Relaxed structures from a DFT study of interstitial Mg in BeO (P63mc)

They can include metastable forms and reference structures, such as a clean host or a free molecule. Learned potentials proposed many of the starting structures, and made any amorphous part.

A periodic cell (Be52MgO52, charge -2), relaxed in r2SCAN with forces of up to 0.26 eV/Å left:
105
Lattice="6.7271 6.991 0 -2.6908 9.3213 0 4.0363 2.3303 8.741" pbc="T T T"
Be 0.011 1.586 0.046
Be 2.742 6.191 0.011
Be 4.074 8.546 0.02
Be -1.313 8.583 0.001
Be 4.064 13.218 0.021
Be 1.436 8.515 0.075
Be 2.8 10.868 0.051
O 1.38 3.9 1.614
O 4.027 3.916 1.569
O 5.395 6.246 1.618
O 0.091 6.252 1.592
O -1.284 8.581 1.623
O 4.072 8.563 1.647
O 5.437 10.872 1.596
O 2.742 6.224 1.651
O 1.403 8.538 1.699
O 6.754 8.56 1.653
O 2.768 10.887 1.65
O 4.073 13.239 1.704
O 0.062 10.889 1.76
Be 2.619 12.417 2.118
Be 5.527 12.408 2.105
Be 4.078 14.878 2.136
Be 2.708 3.082 2.169
Be 1.405 5.439 2.18
Be 4.069 5.443 2.17
Be 0.051 7.789 2.183
Be 2.74 7.784 2.207
Be 5.413 7.808 2.194
Be 1.375 10.137 2.217
Be 4.095 10.121 2.192
Be 6.769 10.114 2.227
Be -1.256 10.155 2.179
O 5.72 12.396 3.63
O 2.423 12.4 3.657
O 4.071 15.035 3.724
O 2.659 3.141 3.83
O 1.458 5.46 3.828
O 4.079 5.483 3.82
O 0.044 7.789 3.833
O 2.732 7.791 3.847
O 5.386 7.848 3.822
O 8.132 7.806 3.845
O 4.068 10.089 3.788
O 6.816 10.073 3.804
O 1.387 10.097 3.878
Mg 4.072 13.219 4.082
Be 3.969 3.918 4.35
Be 6.77 8.601 4.348
Be 0.052 10.908 4.337
Be 6.842 13.203 4.347
Be 5.429 15.609 4.338
Be 1.327 3.878 4.354
Be 2.744 6.25 4.364
Be 5.396 6.317 4.356
Be 1.387 8.592 4.373
Be 4.065 8.614 4.367
Be 2.878 11.043 4.403
Be 5.097 11.183 4.568
O 3.262 13.598 5.809
Be 3.983 12.242 5.921
O 3.754 3.945 6.019
O 2.701 6.281 6.018
O 5.302 6.423 5.992
O 6.79 8.51 6.019
O 9.422 8.546 6.038
O 1.356 8.581 6.04
O 4.015 8.632 6.039
O 8.039 10.877 6.034
O 6.823 13.191 6.021
O 5.386 15.501 5.987
O 5.532 10.679 6.124
O 2.674 11.007 6.105
Be 4.029 5.509 6.517
Be 6.611 5.522 6.467
Be 8.094 7.728 6.53
Be 6.736 14.727 6.539
Be 2.702 7.818 6.554
Be 5.388 7.867 6.55
Be 6.813 10.014 6.588
Be 1.347 10.128 6.567
Be 4.107 10.143 6.632
Be 9.311 10.094 6.567
Be 8.133 12.429 6.551
Be 2.317 12.609 6.649
Be 5.622 12.254 6.708
Be 4.19 13.031 7.995
O 6.758 5.411 8.096
O 4.08 5.452 8.177
O 8.106 7.737 8.182
O 2.725 7.794 8.214
O 5.425 7.785 8.2
O 4.079 10.127 8.247
O 9.424 10.092 8.221
O 2.624 12.45 8.219
O 8.164 12.427 8.2
O 6.776 14.748 8.205
O 8.094 17.089 8.227
O 6.805 10.048 8.251
O 5.625 12.338 8.345
Be 5.437 6.185 8.714
Be 9.427 8.544 8.732
Be 4.093 8.567 8.731
Be 9.48 13.21 8.723
Be 5.384 15.49 8.691

A periodic cell (Be52MgO52, charge +1, net moment 1 μB), relaxed in HSE06:
105
Lattice="6.7271 6.991 0 -2.6908 9.3213 0 4.0363 2.3303 8.741" pbc="T T T"
Be 1.354 3.885 0.001
Be 2.676 6.226 0.019
Be 5.277 6.298 0.026
Be 5.401 10.844 0.001
Be 2.677 10.862 0.005
Be 4.307 14.421 1.25
O 4.125 12.931 1.47
O 4.059 3.947 1.645
O -0.015 6.215 1.641
O 5.02 6.535 1.571
O -1.209 8.585 1.553
O 3.901 8.703 1.615
O 0.061 10.938 1.625
O 1.352 3.878 1.655
O 2.604 6.234 1.662
O 6.73 8.499 1.663
O 1.336 8.563 1.653
O 5.421 10.818 1.656
O 2.66 10.917 1.652
Be 5.151 7.995 2.097
Be -1.196 10.206 2.109
Be 2.727 3.162 2.181
Be 1.323 5.436 2.186
Be 3.986 5.504 2.185
Be 0.046 7.758 2.2
Be 2.646 7.788 2.181
Be 1.372 10.115 2.187
Be 6.753 10.089 2.196
Be 3.995 10.188 2.188
Be 5.429 12.355 2.184
Be 2.71 12.477 2.17
Mg 6.577 6.543 2.712
O 2.697 3.104 3.833
O 1.335 5.433 3.833
O 8.052 7.727 3.788
O 2.69 7.777 3.836
O 5.382 7.767 3.819
O 1.343 10.104 3.843
O 4.031 10.116 3.839
O 6.734 10.092 3.838
O 2.706 12.448 3.83
O 5.378 12.43 3.825
O 4.031 5.45 3.857
O 0.001 7.768 3.852
O 4.028 14.782 4.195
Be 1.35 3.889 4.37
Be 4.044 3.889 4.364
Be 2.673 6.213 4.366
Be 1.353 8.55 4.376
Be 4.022 8.562 4.369
Be 6.723 8.579 4.399
Be 0.014 10.88 4.372
Be 2.69 10.895 4.371
Be 5.382 10.884 4.37
Be 4.041 13.209 4.41
Be 6.722 13.193 4.368
Be 5.435 15.495 4.513
Be 5.297 6.163 4.566
O 4.043 3.89 6.015
O 2.685 6.205 6.007
O 1.357 8.547 6.04
O 4.049 8.549 5.999
O 6.734 8.54 6.018
O 9.43 8.542 6.03
O 2.682 10.871 6.041
O 5.391 10.871 6.01
O 8.073 10.875 6.012
O 6.723 13.201 6.008
O 5.338 6.231 6.13
O 4.045 13.175 6.071
O 5.422 15.559 6.096
Be 2.694 3.122 6.538
Be 2.722 7.749 6.516
Be 1.35 10.09 6.55
Be 4.054 10.095 6.529
Be 2.694 12.44 6.547
Be 8.067 12.434 6.54
Be 4.008 5.427 6.594
Be 5.381 7.786 6.588
Be 8.08 7.783 6.583
Be 6.731 10.101 6.55
Be 5.389 12.415 6.561
Be 6.732 14.738 6.554
Be 4.043 14.756 6.562
O 2.747 7.72 8.141
O 4.042 5.418 8.229
O 6.739 5.453 8.212
O 5.388 7.774 8.219
O 8.061 7.785 8.204
O 4.065 10.088 8.171
O 6.728 10.102 8.198
O 9.415 10.137 8.175
O 5.388 12.416 8.209
O 2.703 12.456 8.194
O 8.07 12.452 8.187
O 6.701 14.722 8.171
O 8.098 17.055 8.346
Be 2.808 10.942 8.646
Be 8.087 15.307 8.602
Be 4.034 3.879 8.721
Be 4.052 8.534 8.726
Be 5.395 10.874 8.739
Be 8.04 10.917 8.701
Be 4.071 13.239 8.707
Be 5.387 15.56 8.737

A periodic cell (Be52MgO52, charge -1, net moment 1 μB), relaxed in HSE06:
105
Lattice="6.7271 6.991 0 -2.6908 9.3213 0 4.0363 2.3303 8.741" pbc="T T T"
Be 0.051 1.475 0.046
Be 1.318 3.877 0.004
Be 2.568 6.226 0.025
Be 4.094 8.518 0.002
Be -1.189 8.599 0.001
Be 1.422 8.561 0.019
Be 5.408 10.886 0.004
Be 3.74 13.529 0.055
Be 4.782 5.461 0.711
O 4.044 3.998 1.641
O 4.038 8.621 1.65
O -1.028 8.681 1.649
O 4.064 13.056 1.636
O 1.345 3.893 1.668
O -0.025 6.233 1.666
O 2.545 6.232 1.696
O 6.749 8.535 1.713
O 1.441 8.575 1.672
O 2.692 10.903 1.653
O 5.424 10.853 1.666
O 0.061 10.96 1.655
O 4.92 6.374 1.967
Mg 4 14.931 2.044
Be 2.696 3.151 2.192
Be 1.263 5.445 2.208
Be 0.106 7.786 2.203
Be 2.727 7.794 2.2
Be 1.377 10.12 2.184
Be 4.053 10.141 2.17
Be 6.741 10.09 2.206
Be -1.255 10.151 2.2
Be 2.72 12.444 2.177
Be 5.383 12.407 2.166
Be 5.31 7.853 2.261
Be 3.775 5.508 2.451
O 2.704 3.119 3.846
O 2.721 7.768 3.849
O 1.366 10.114 3.835
O 4.063 10.119 3.817
O 5.388 12.439 3.844
O 2.694 12.471 3.819
O 1.331 5.442 3.865
O 0.02 7.768 3.852
O 5.393 7.817 3.914
O 8.097 7.786 3.86
O 6.748 10.113 3.858
O 3.966 5.424 4
O 4.036 14.801 3.983
Be 2.737 10.913 4.32
Be 1.353 3.893 4.392
Be 4.042 3.872 4.423
Be 5.37 6.242 4.438
Be 1.367 8.537 4.351
Be 4.043 8.577 4.405
Be 6.746 8.566 4.405
Be 0.016 10.88 4.384
Be 5.4 10.893 4.378
Be 4.053 13.235 4.38
Be 6.721 13.211 4.385
Be 5.399 15.554 4.412
Be 2.651 6.235 4.464
O 2.784 10.928 5.911
O 4.067 3.871 6.041
O 1.364 8.509 5.957
O 9.448 8.53 6.033
O 4.041 8.57 6.034
O 6.739 8.556 6.046
O 5.424 10.887 6.024
O 8.097 10.875 6.031
O 4.076 13.217 6.022
O 6.743 13.204 6.027
O 2.688 6.212 6.069
O 5.37 6.231 6.074
O 5.401 15.556 6.052
Be 1.474 10.072 6.382
Be 2.745 12.439 6.536
Be 4.038 14.765 6.543
Be 6.753 14.763 6.54
Be 2.718 3.1 6.555
Be 4.038 5.425 6.605
Be 2.699 7.775 6.619
Be 5.369 7.784 6.588
Be 8.072 7.778 6.606
Be 4.075 10.117 6.568
Be 6.754 10.102 6.575
Be 5.411 12.434 6.566
Be 8.085 12.428 6.587
O 1.798 10.011 7.874
O 4.053 5.389 8.241
O 6.696 5.406 8.197
O 2.756 7.706 8.196
O 7.823 7.701 8.231
O 5.326 7.759 8.223
O 4.183 10.11 8.208
O 6.774 10.095 8.223
O 9.477 10.085 8.16
O 5.43 12.439 8.215
O 8.094 12.414 8.218
O 2.795 12.461 8.161
O 6.692 14.748 8.164
Be 7.509 17.946 8.547
Be 5.317 15.451 8.644
Be 3.991 8.544 8.735
Be 4.081 13.209 8.736
Be 6.772 13.221 8.74

A periodic cell (Be52MgO52, charge -3, net moment 1 μB), relaxed in HSE06:
105
Lattice="6.7271 6.991 0 -2.6908 9.3213 0 4.0363 2.3303 8.741" pbc="T T T"
Be 0.015 1.571 0.021
Be 2.729 6.195 0.013
Be 4.076 8.54 0.027
Be 4.051 13.205 0.026
Be 1.422 8.511 0.065
Be 2.8 10.86 0.065
O 1.379 3.9 1.611
O 4.023 3.904 1.581
O 0.08 6.247 1.581
O 5.375 6.249 1.617
O -1.291 8.576 1.612
O 6.744 8.552 1.646
O 5.434 10.859 1.593
O 2.735 6.221 1.657
O 1.389 8.52 1.688
O 4.06 8.563 1.659
O 2.757 10.87 1.659
O 4.065 13.226 1.718
O 0.044 10.891 1.755
Be 2.597 12.383 2.134
Be 5.534 12.387 2.095
Be 4.067 14.896 2.114
Be 2.701 3.074 2.18
Be 1.399 5.436 2.178
Be 4.062 5.437 2.178
Be 0.038 7.778 2.183
Be 2.726 7.783 2.218
Be 5.401 7.811 2.2
Be 1.342 10.116 2.243
Be 4.082 10.123 2.219
Be 6.774 10.103 2.221
Be -1.268 10.152 2.177
O 5.727 12.348 3.62
O 2.423 12.354 3.675
O 4.061 15.081 3.687
O 2.673 3.138 3.836
O 1.464 5.453 3.823
O 4.083 5.47 3.821
O 0.015 7.746 3.827
O 8.103 7.805 3.838
O 5.37 7.857 3.825
O 1.285 10.029 3.84
O 4.066 10.118 3.813
O 6.851 10.057 3.791
O 2.724 7.787 3.855
Mg 4.066 13.25 3.986
Be 6.76 8.601 4.346
Be 0.039 10.881 4.331
Be 5.422 15.608 4.332
Be 1.347 3.87 4.354
Be 3.988 3.889 4.38
Be 2.756 6.243 4.372
Be 5.394 6.323 4.375
Be 1.353 8.572 4.37
Be 4.05 8.64 4.393
Be 6.836 13.178 4.361
Be 3.028 11.155 4.579
Be 5.093 11.22 4.623
O 3.265 13.71 5.728
Be 4.194 12.556 5.921
O 3.815 3.879 6.034
O 2.763 6.262 6.021
O 5.309 6.479 6.007
O 1.319 8.517 6.038
O 6.77 8.537 6.018
O 9.362 8.522 6.035
O 4.009 8.684 6.038
O 8.087 10.872 6.034
O 6.939 13.183 6.031
O 5.388 15.524 5.98
O 2.472 10.837 6.087
O 5.594 10.766 6.125
Be 4.095 5.465 6.507
Be 6.634 5.553 6.462
Be 8.062 7.735 6.531
Be 2.715 7.831 6.543
Be 6.724 14.697 6.542
Be 5.355 7.926 6.55
Be 1.249 10.045 6.563
Be 6.836 10.033 6.585
Be 9.343 10.063 6.569
Be 4.043 10.368 6.582
Be 2.445 12.428 6.59
Be 8.209 12.418 6.556
Be 5.745 12.299 6.735
Be 4.19 13.021 7.945
O 6.745 5.424 8.099
O 4.086 5.445 8.174
O 8.083 7.735 8.191
O 2.719 7.791 8.214
O 5.412 7.8 8.204
O 4.069 10.15 8.23
O 9.419 10.083 8.226
O 2.614 12.429 8.216
O 8.173 12.418 8.209
O 6.761 14.735 8.22
O 8.058 17.064 8.247
O 6.805 10.051 8.255
O 5.623 12.337 8.352
Be 5.432 6.191 8.707
Be 9.412 8.537 8.732
Be 4.081 8.588 8.706
Be 2.71 10.907 8.726
Be 9.488 13.204 8.719
Be 5.372 15.487 8.693

A periodic cell (Be52MgO52, charge +1, net moment 1 μB), relaxed in DD-RSH-CAM:
105
Lattice="6.7271 6.991 0 -2.6908 9.3213 0 4.0363 2.3303 8.741" pbc="T T T"
Be 1.354 3.885 0.002
Be 2.673 6.228 0.018
Be 5.27 6.303 0.029
Be 2.677 10.862 0.002
Be 4.313 14.409 1.25
O 4.131 12.925 1.46
O 4.057 3.943 1.643
O -0.013 6.214 1.641
O 5.023 6.537 1.573
O -1.212 8.582 1.553
O 3.905 8.7 1.616
O 0.057 10.934 1.627
O 1.351 3.879 1.656
O 2.606 6.234 1.661
O 6.729 8.498 1.663
O 1.337 8.562 1.653
O 5.422 10.817 1.655
O 2.662 10.913 1.651
Be 5.147 7.988 2.092
Be -1.198 10.204 2.109
Be 2.725 3.16 2.181
Be 1.326 5.438 2.185
Be 3.989 5.507 2.183
Be 0.046 7.76 2.198
Be 2.644 7.789 2.18
Be 1.373 10.116 2.186
Be 6.751 10.09 2.196
Be 3.995 10.182 2.185
Be 5.43 12.352 2.18
Be 2.713 12.473 2.165
Mg 6.576 6.544 2.721
O 2.698 3.105 3.833
O 1.336 5.434 3.833
O 8.049 7.727 3.787
O 2.69 7.777 3.837
O 5.384 7.766 3.817
O 1.344 10.106 3.842
O 4.031 10.115 3.837
O 6.734 10.094 3.838
O 2.707 12.45 3.83
O 5.379 12.43 3.825
O 4.032 5.453 3.861
O 0.001 7.77 3.854
O 4.028 14.791 4.205
Be 1.35 3.89 4.369
Be 4.045 3.89 4.364
Be 2.674 6.213 4.368
Be 1.353 8.551 4.374
Be 4.022 8.563 4.369
Be 6.721 8.581 4.398
Be 0.016 10.882 4.37
Be 2.692 10.896 4.368
Be 5.381 10.885 4.369
Be 4.041 13.216 4.411
Be 6.722 13.194 4.368
Be 5.433 15.496 4.518
Be 5.299 6.16 4.572
O 4.042 3.889 6.016
O 2.685 6.206 6.009
O 1.358 8.548 6.038
O 4.049 8.549 6
O 6.733 8.542 6.018
O 9.431 8.542 6.03
O 2.683 10.872 6.039
O 5.389 10.872 6.01
O 8.073 10.876 6.012
O 6.723 13.201 6.009
O 5.337 6.231 6.132
O 4.044 13.177 6.071
O 5.423 15.559 6.098
Be 2.693 3.123 6.539
Be 2.721 7.749 6.517
Be 1.352 10.09 6.542
Be 4.053 10.096 6.53
Be 6.73 10.103 6.55
Be 2.694 12.44 6.546
Be 8.067 12.434 6.539
Be 4.008 5.427 6.594
Be 5.38 7.785 6.588
Be 8.08 7.783 6.584
Be 5.387 12.417 6.56
Be 6.732 14.738 6.555
Be 4.043 14.756 6.565
O 2.746 7.717 8.14
O 4.042 5.416 8.229
O 6.739 5.452 8.213
O 5.386 7.774 8.218
O 8.06 7.786 8.205
O 4.064 10.091 8.173
O 6.727 10.105 8.198
O 9.412 10.138 8.175
O 5.387 12.419 8.209
O 8.069 12.45 8.188
O 2.704 12.454 8.194
O 6.704 14.721 8.17
O 8.102 17.052 8.36
Be 8.089 15.302 8.601
Be 4.034 3.878 8.719
Be 4.053 8.534 8.724
Be 2.808 10.943 8.651
Be 5.394 10.876 8.737
Be 8.037 10.919 8.701
Be 4.071 13.239 8.708
Be 9.438 13.172 8.74
Be 5.387 15.56 8.736

A periodic cell (Be52MgO52, charge -1, net moment 1 μB), relaxed in DD-RSH-CAM:
105
Lattice="6.7271 6.991 0 -2.6908 9.3213 0 4.0363 2.3303 8.741" pbc="T T T"
Be 0.048 1.48 0.045
Be 1.319 3.877 0.007
Be 2.568 6.22 0.022
Be 4.091 8.522 0.002
Be 1.42 8.559 0.014
Be 5.413 10.886 0
Be 3.725 13.54 0.061
Be 4.78 5.466 0.709
O 4.046 3.997 1.646
O -1.039 8.675 1.647
O 4.062 13.061 1.637
O 1.346 3.891 1.673
O -0.024 6.231 1.665
O 2.547 6.233 1.699
O 6.748 8.537 1.712
O 1.431 8.577 1.67
O 4.033 8.619 1.652
O 2.695 10.901 1.651
O 5.42 10.857 1.665
O 0.058 10.954 1.655
O 4.925 6.368 1.966
Mg 3.996 14.928 2.04
Be 2.697 3.146 2.191
Be 1.265 5.447 2.205
Be 0.097 7.789 2.202
Be 2.715 7.797 2.199
Be -1.256 10.145 2.198
Be 1.379 10.124 2.186
Be 4.055 10.138 2.173
Be 6.737 10.09 2.203
Be 2.726 12.438 2.18
Be 5.381 12.41 2.163
Be 5.303 7.849 2.259
Be 3.781 5.515 2.452
O 2.702 3.118 3.847
O 2.721 7.769 3.849
O 1.369 10.111 3.838
O 4.063 10.115 3.821
O 5.389 12.439 3.847
O 2.693 12.471 3.823
O 1.333 5.442 3.865
O 0.019 7.768 3.854
O 5.392 7.818 3.911
O 8.098 7.79 3.861
O 6.749 10.111 3.857
O 3.964 5.423 3.995
O 4.032 14.803 3.98
Be 2.739 10.913 4.322
Be 1.352 3.894 4.393
Be 4.04 3.874 4.423
Be 5.37 6.244 4.441
Be 1.367 8.533 4.356
Be 4.045 8.573 4.41
Be 6.744 8.565 4.404
Be 0.018 10.879 4.384
Be 5.402 10.892 4.376
Be 4.055 13.237 4.379
Be 6.723 13.21 4.383
Be 5.396 15.557 4.409
Be 2.654 6.234 4.465
O 2.783 10.924 5.912
O 4.07 3.868 6.04
O 1.366 8.513 5.961
O 4.042 8.572 6.037
O 6.741 8.559 6.047
O 5.426 10.888 6.023
O 8.099 10.874 6.032
O 4.075 13.217 6.019
O 6.741 13.206 6.027
O 5.401 15.555 6.049
O 6.759 17.854 6.034
O 2.687 6.209 6.068
O 5.374 6.229 6.073
Be 1.479 10.07 6.392
Be 2.748 12.437 6.537
Be 4.04 14.762 6.543
Be 6.752 14.764 6.542
Be 2.721 3.102 6.558
Be 4.04 5.424 6.6
Be 2.702 7.77 6.62
Be 5.37 7.783 6.584
Be 8.07 7.777 6.602
Be 4.08 10.119 6.568
Be 6.755 10.104 6.575
Be 5.411 12.435 6.566
Be 8.084 12.429 6.586
O 1.793 10.014 7.883
O 4.06 5.389 8.235
O 6.698 5.407 8.197
O 2.775 7.696 8.189
O 7.82 7.7 8.234
O 5.33 7.758 8.219
O 4.178 10.111 8.21
O 6.773 10.093 8.225
O 9.479 10.089 8.159
O 5.431 12.44 8.217
O 8.094 12.416 8.217
O 2.796 12.463 8.163
O 6.688 14.753 8.166
Be 5.311 15.455 8.646
Be 7.513 17.95 8.554
Be 3.997 8.537 8.731
Be 2.85 10.931 8.737
Be 4.081 13.212 8.733
Be 6.771 13.223 8.737

A periodic cell (Be52MgO52, charge -3, net moment 1 μB), relaxed in DD-RSH-CAM:
105
Lattice="6.7271 6.991 0 -2.6908 9.3213 0 4.0363 2.3303 8.741" pbc="T T T"
Be 0.018 1.565 0.019
Be 2.731 6.196 0.009
Be 4.077 8.537 0.026
Be 4.049 13.207 0.025
Be 1.426 8.512 0.068
Be 2.799 10.859 0.069
O 1.379 3.899 1.609
O 4.027 3.904 1.584
O 0.079 6.241 1.581
O 5.374 6.247 1.617
O -1.291 8.572 1.615
O 6.741 8.556 1.643
O 5.435 10.86 1.592
O 2.734 6.22 1.654
O 1.39 8.516 1.688
O 4.06 8.564 1.659
O 2.756 10.873 1.66
O 4.068 13.229 1.72
O 0.038 10.89 1.775
Be 2.596 12.383 2.139
Be 5.537 12.383 2.102
Be 4.066 14.899 2.117
Be 2.701 3.074 2.178
Be 1.402 5.434 2.175
Be 4.06 5.439 2.179
Be 0.041 7.773 2.183
Be 2.726 7.782 2.217
Be 5.4 7.812 2.196
Be 1.334 10.115 2.247
Be 4.079 10.125 2.221
Be 6.776 10.102 2.22
Be -1.273 10.15 2.177
O 5.719 12.355 3.623
O 2.429 12.358 3.677
O 4.061 15.073 3.688
O 2.672 3.134 3.833
O 1.462 5.451 3.821
O 4.081 5.469 3.825
O 0.009 7.747 3.828
O 8.103 7.804 3.834
O 5.37 7.862 3.82
O 1.266 10.019 3.832
O 6.867 10.046 3.783
O 4.066 10.121 3.815
O 2.721 7.788 3.853
Mg 4.06 13.256 3.992
Be 6.766 8.599 4.345
Be 0.035 10.875 4.332
Be 5.415 15.614 4.334
Be 1.351 3.863 4.35
Be 3.982 3.879 4.373
Be 2.752 6.243 4.364
Be 5.394 6.331 4.366
Be 1.347 8.572 4.367
Be 4.05 8.643 4.389
Be 6.836 13.175 4.354
Be 3.035 11.165 4.584
Be 5.089 11.232 4.625
O 3.266 13.712 5.74
Be 4.198 12.575 5.927
O 3.819 3.88 6.032
O 2.761 6.259 6.015
O 5.307 6.472 5.999
O 1.323 8.518 6.037
O 6.767 8.54 6.022
O 9.362 8.521 6.042
O 4.012 8.676 6.036
O 8.09 10.871 6.036
O 6.945 13.18 6.034
O 5.389 15.524 5.981
O 2.477 10.84 6.087
O 5.594 10.768 6.126
Be 4.086 5.47 6.51
Be 6.627 5.559 6.462
Be 8.061 7.736 6.528
Be 2.716 7.828 6.543
Be 5.355 7.913 6.545
Be 6.732 14.696 6.541
Be 1.256 10.05 6.555
Be 6.833 10.036 6.578
Be 9.348 10.068 6.563
Be 4.048 10.355 6.589
Be 2.441 12.434 6.588
Be 8.209 12.421 6.556
Be 5.747 12.299 6.737
Be 4.197 13.021 7.948
O 6.745 5.43 8.097
O 4.088 5.444 8.18
O 8.085 7.737 8.19
O 2.72 7.794 8.216
O 5.412 7.803 8.203
O 9.418 10.083 8.225
O 4.07 10.15 8.233
O 2.613 12.428 8.21
O 8.175 12.416 8.214
O 6.759 14.736 8.223
O 8.057 17.064 8.246
O 6.805 10.05 8.255
O 5.63 12.333 8.353
Be 5.434 6.192 8.706
Be 9.414 8.538 8.733
Be 4.083 8.587 8.708
Be 2.708 10.908 8.728
Be 9.487 13.203 8.719
Be 5.371 15.49 8.695

A periodic cell (Be52MgO52, charge +2), relaxed in HSE06:
105
Lattice="6.7271 6.991 0 -2.6908 9.3213 0 4.0363 2.3303 8.741" pbc="T T T"
Be 5.271 7.817 1.261
Be -1.22 10.145 1.254
O 6.739 8.564 1.496
O 1.353 3.885 1.641
O 4.053 3.905 1.648
O -0.003 6.227 1.642
O 2.706 6.229 1.638
O 5.425 6.224 1.59
O -1.378 8.552 1.584
O 1.326 8.556 1.635
O 3.981 8.586 1.553
O 0.067 10.917 1.554
O 2.693 10.869 1.635
O 5.4 10.857 1.633
O 4.042 13.121 1.6
Be 4.041 14.558 2.073
Be 2.7 3.127 2.181
Be 1.353 5.449 2.172
Be 4.023 5.449 2.19
Be 0.019 7.772 2.186
Be 2.682 7.776 2.173
Be 1.357 10.097 2.181
Be 4.041 10.109 2.178
Be 6.741 10.127 2.185
Be 2.673 12.396 2.179
Be 5.411 12.395 2.173
Mg 6.741 7.211 2.858
O 2.698 3.111 3.829
O 1.351 5.444 3.815
O 4.042 5.446 3.834
O 0.007 7.779 3.821
O 2.706 7.783 3.809
O 1.34 10.111 3.825
O 4.04 10.101 3.817
O 6.735 10.1 3.832
O 2.696 12.439 3.83
O 5.382 12.436 3.813
O 4.043 14.783 3.776
O 5.411 7.786 4.029
O 8.058 7.786 4.044
Be 2.685 6.234 4.346
Be 1.364 8.554 4.349
Be 2.696 10.875 4.348
Be 5.378 10.882 4.35
Be 4.045 13.202 4.349
Be 6.736 13.208 4.345
Be 1.354 3.899 4.354
Be 4.036 3.885 4.356
Be 4.051 8.551 4.371
Be -0.005 10.882 4.374
Be 5.307 6.223 4.467
Be 5.474 15.536 4.469
Be 6.728 8.647 4.569
O 2.697 6.23 5.989
O 1.348 8.546 5.998
O 4.027 8.561 6.031
O 2.699 10.889 6.016
O 5.383 10.887 5.995
O 8.079 10.887 6.023
O 4.04 13.218 6.006
O 6.735 13.214 5.986
O 4.04 3.885 6.051
O 5.388 6.208 6.056
O 6.728 8.584 6.133
O 9.436 8.566 6.057
O 5.394 15.523 6.057
Be 2.678 3.114 6.501
Be 4.028 5.469 6.528
Be 2.698 7.779 6.532
Be 1.356 10.087 6.505
Be 4.05 10.099 6.526
Be 2.714 12.43 6.483
Be 5.405 12.432 6.508
Be 8.08 12.459 6.508
Be 6.743 14.75 6.549
Be 5.367 7.786 6.573
Be 8.079 7.773 6.556
Be 6.713 10.134 6.567
Be 4.044 14.771 6.553
O 4.041 5.478 8.163
O 6.742 5.471 8.187
O 2.702 7.766 8.186
O 5.382 7.776 8.219
O 8.075 7.767 8.204
O 4.044 10.093 8.183
O 6.695 10.118 8.194
O 5.419 12.431 8.159
O 8.077 12.469 8.16
O 6.727 14.757 8.194
O 8.08 17.053 8.166
O 9.396 10.108 8.288
O 2.727 12.433 8.279
Be 4.044 3.975 8.552
Be 9.428 8.443 8.638
Be 2.696 10.768 8.633
Be 7.932 10.975 8.646
Be 4.193 13.293 8.641
Be 5.393 6.242 8.734
Be 4.043 8.538 8.732
Be 6.72 8.555 8.731
Be 5.365 10.884 8.729
Be 6.742 13.222 8.726
Be 9.422 13.226 8.721
Be 5.395 15.549 8.738
Be 8.081 15.478 8.687

A periodic cell (Be52MgO52, charge +1, atomic moments summing to 0.6 μB), relaxed in HSE06:
105
Lattice="6.7271 6.991 0 -2.6908 9.3213 0 4.0363 2.3303 8.741" pbc="T T T"
Be 1.354 3.885 0.001
Be 2.676 6.226 0.019
Be 5.278 6.297 0.025
Be 5.401 10.845 0.001
Be 2.677 10.862 0.005
Be 4.306 14.422 1.249
O 4.125 12.932 1.471
O 4.059 3.947 1.645
O -0.016 6.215 1.642
O 5.019 6.536 1.57
O -1.209 8.585 1.553
O 3.901 8.704 1.615
O 0.062 10.938 1.625
O 1.352 3.878 1.655
O 2.604 6.234 1.662
O 6.73 8.499 1.664
O 1.337 8.563 1.653
O 5.421 10.818 1.656
O 2.66 10.918 1.653
Be 5.149 7.996 2.097
Be -1.194 10.206 2.108
Be 2.728 3.163 2.181
Be 1.322 5.436 2.186
Be 3.987 5.504 2.185
Be 0.046 7.758 2.2
Be 2.646 7.787 2.181
Be 1.373 10.115 2.187
Be 6.753 10.089 2.196
Be 3.995 10.189 2.188
Be 5.428 12.355 2.185
Be 2.71 12.478 2.171
Mg 6.579 6.545 2.712
O 2.697 3.103 3.833
O 1.335 5.432 3.833
O 8.052 7.726 3.788
O 2.69 7.776 3.836
O 5.382 7.767 3.819
O 1.343 10.104 3.843
O 4.031 10.115 3.839
O 6.734 10.092 3.838
O 2.706 12.448 3.831
O 5.377 12.429 3.826
O 4.03 5.45 3.856
O 0.002 7.768 3.852
O 4.028 14.78 4.195
Be 1.35 3.888 4.37
Be 4.044 3.889 4.364
Be 2.673 6.213 4.365
Be 1.353 8.55 4.376
Be 4.022 8.562 4.369
Be 6.723 8.579 4.399
Be 0.014 10.88 4.372
Be 2.69 10.895 4.371
Be 5.382 10.883 4.37
Be 4.041 13.208 4.41
Be 6.722 13.193 4.368
Be 5.435 15.495 4.513
Be 5.297 6.162 4.565
O 4.043 3.89 6.015
O 2.685 6.205 6.007
O 1.357 8.547 6.039
O 4.05 8.549 6
O 6.734 8.54 6.018
O 9.43 8.542 6.03
O 2.682 10.872 6.041
O 5.391 10.871 6.01
O 8.073 10.875 6.013
O 6.723 13.2 6.008
O 5.338 6.232 6.129
O 4.045 13.175 6.071
O 5.422 15.559 6.095
Be 2.694 3.122 6.538
Be 2.722 7.749 6.516
Be 1.35 10.09 6.55
Be 4.053 10.095 6.529
Be 2.694 12.44 6.547
Be 8.067 12.433 6.54
Be 4.008 5.427 6.594
Be 5.381 7.786 6.588
Be 8.08 7.783 6.583
Be 6.732 10.101 6.551
Be 5.389 12.415 6.561
Be 6.732 14.738 6.554
Be 4.044 14.756 6.561
O 2.747 7.72 8.141
O 4.042 5.418 8.229
O 6.739 5.453 8.211
O 5.388 7.774 8.219
O 8.06 7.784 8.204
O 4.065 10.088 8.172
O 6.728 10.102 8.198
O 9.415 10.137 8.175
O 5.388 12.416 8.209
O 2.703 12.457 8.195
O 8.07 12.452 8.188
O 6.7 14.722 8.171
O 8.097 17.055 8.343
Be 2.807 10.942 8.645
Be 8.086 15.308 8.602
Be 4.034 3.879 8.721
Be 4.052 8.535 8.727
Be 5.395 10.874 8.739
Be 8.04 10.917 8.701
Be 4.071 13.239 8.707
Be 5.387 15.56 8.737
